CoPtGe2 (P21)

CoPtGe2 was derived from CoPdGe2 (P21; itself made from CoSi by substitution) by replacing Pd by Pt.

How was it computed?
VASP relaxed the cell in PBEsol, with PBE PAW potentials (Co, Ge_d, Pt), a 500 eV cutoff, Gaussian smearing of 0.1 eV. A copy was also relaxed with the machine-learned potential MACE-MPA-0.

Computing times, on virtual CPUs of a shared server
Method | k-points | One run
PBEsol (VASP) | 7×7×7 | 3.4 min on 2 CPUs
r2SCAN (VASP) | 7×7×7 | 5.2 min on 4 CPUs
MACE-MPA-0 | n/a | under 1 s on 1 CPU
One run is the wall time to compute the 8-atom cell from scratch, at fixed geometry with those k-points, plus any analysis of its bands, orbitals and charges, which differs between methods.

The density of states is a broadened average over interpolated bands, and can be 20% or more from the value at the Fermi level itself. The properties listed below are for a state with no moment on Co.

What does the calculation predict?
Property | PBEsol | MACE-MPA-0
Formation energy (eV/atom) | −0.219 | −0.181
Volume per atom (Å³) | 14.30 | 14.65
Bulk modulus (GPa) | n/a | 99
Density of states at E_F (states/eV per atom) | 0.48 | n/a
Shear modulus (GPa) | n/a | 18
Debye temperature from elasticity (K) | n/a | 173

It has no band gap in PBEsol, and the states at the Fermi level are mainly Co d. Local-orbital LDA in the program SIESTA disagrees on the bulk modulus, giving 151 GPa.

What is known of its stability?
At 0 K, local-orbital LDA in the program SIESTA finds no imaginary vibration at the zone centre.

Where are the atoms?
The crystal is monoclinic (P21). Its primitive cell in JSON:
{"lattice_angstrom": [[5.5162, 0.0, -0.0874], [0.0, 4.5207, 0.0], [-0.0934, 0.0, 4.5881]], "species": ["Co", "Co", "Ge", "Ge", "Ge", "Ge", "Pt", "Pt"], "fractional": [[0.6196, 0.3671, 0.6212], [0.3804, 0.8671, 0.3788], [0.2135, 0.3482, 0.3974], [0.3455, 0.6592, 0.8937], [0.6545, 0.1592, 0.1063], [0.7865, 0.8482, 0.6026], [0.885, 0.6256, 0.1292], [0.115, 0.1256, 0.8708]]}